Relaxed structures: Cu8Ga

In Cu8Ga, every Cu atom was replaced by Ni, Ru or Ag. Each began in the structure of Cu8Ga, and the atoms and the lattice relaxed within its symmetry.

Cu8Ga (I4/mmm), relaxed in SG4 (VASP):
{"group": "I4/mmm", "cell": {"a": 7.631, "c": 3.616}, "sites": [["Cu", "8h", 0.1681, 0.1681, 0.5], ["Cu", "8i", 0, 0.3352, 0], ["Ga", "2a", 0, 0, 0]]}

Cu8Ga (I4/mmm), relaxed in r2SCAN+rVV10 (our DFT code):
{"group": "I4/mmm", "cell": {"a": 7.609, "c": 3.609}, "sites": [["Cu", "8h", 0.168, 0.168, 0.5], ["Cu", "8i", 0, 0.3353, 0], ["Ga", "2a", 0, 0, 0]]}

Cu8Ga (I4/mmm), relaxed in LDA (SIESTA):
{"group": "I4/mmm", "cell": {"a": 7.5, "c": 3.578}, "sites": [["Cu", "8h", 0.169, 0.169, 0.5], ["Cu", "8i", 0, 0.3362, 0], ["Ga", "2a", 0, 0, 0]]}

Ag8Ga (I4/mmm), relaxed in r2SCAN (our DFT code):
{"group": "I4/mmm", "cell": {"a": 8.729, "c": 4.044}, "sites": [["Ag", "8h", 0.1648, 0.1648, 0.5], ["Ag", "8i", 0, 0.3325, 0], ["Ga", "2a", 0, 0, 0]]}

Ag8Ga (I4/mmm), relaxed in PBEsol (our DFT code):
{"group": "I4/mmm", "cell": {"a": 8.6, "c": 4.024}, "sites": [["Ag", "8h", 0.1649, 0.1649, 0.5], ["Ag", "8i", 0, 0.3322, 0], ["Ga", "2a", 0, 0, 0]]}

Ag8Ga (I4/mmm), relaxed in SG4 (VASP):
{"group": "I4/mmm", "cell": {"a": 8.597, "c": 4.026}, "sites": [["Ag", "8h", 0.1649, 0.1649, 0.5], ["Ag", "8i", 0, 0.3322, 0], ["Ga", "2a", 0, 0, 0]]}

Ag8Ga (I4/mmm), relaxed in r2SCAN+rVV10 (our DFT code):
{"group": "I4/mmm", "cell": {"a": 8.656, "c": 4.032}, "sites": [["Ag", "8h", 0.1649, 0.1649, 0.5], ["Ag", "8i", 0, 0.3323, 0], ["Ga", "2a", 0, 0, 0]]}

Ag8Ga (I4/mmm), relaxed in HSE06 (our DFT code):
{"group": "I4/mmm", "cell": {"a": 8.819, "c": 4.055}, "sites": [["Ag", "8h", 0.1647, 0.1647, 0.5], ["Ag", "8i", 0, 0.3325, 0], ["Ga", "2a", 0, 0, 0]]}

Ag8Ga (I4/mmm), relaxed in LDA (SIESTA):
{"group": "I4/mmm", "cell": {"a": 8.51, "c": 3.987}, "sites": [["Ag", "8h", 0.1654, 0.1654, 0.5], ["Ag", "8i", 0, 0.3326, 0], ["Ga", "2a", 0, 0, 0]]}

Ru8Ga (I4/mmm), held on the lattice of Cu8Ga, relaxed in r2SCAN (our DFT code):
{"group": "I4/mmm", "cell": {"a": 7.642, "c": 3.623}, "sites": [["Ga", "2a", 0, 0, 0], ["Ru", "8h", 0.1696, 0.1696, 0.5], ["Ru", "8i", 0, 0.3368, 0]]}

Ru8Ga (I4/mmm), held on the lattice of Cu8Ga, relaxed in r2SCAN+rVV10 (our DFT code):
{"group": "I4/mmm", "cell": {"a": 7.609, "c": 3.609}, "sites": [["Ga", "2a", 0, 0, 0], ["Ru", "8h", 0.1694, 0.1694, 0.5], ["Ru", "8i", 0, 0.3365, 0]]}

Ru8Ga (I4/mmm), held on the lattice of Cu8Ga, relaxed in HSE06 (our DFT code):
{"group": "I4/mmm", "cell": {"a": 7.779, "c": 3.648}, "sites": [["Ga", "2a", 0, 0, 0], ["Ru", "8h", 0.1712, 0.1712, 0.5], ["Ru", "8i", 0, 0.3391, 0]]}
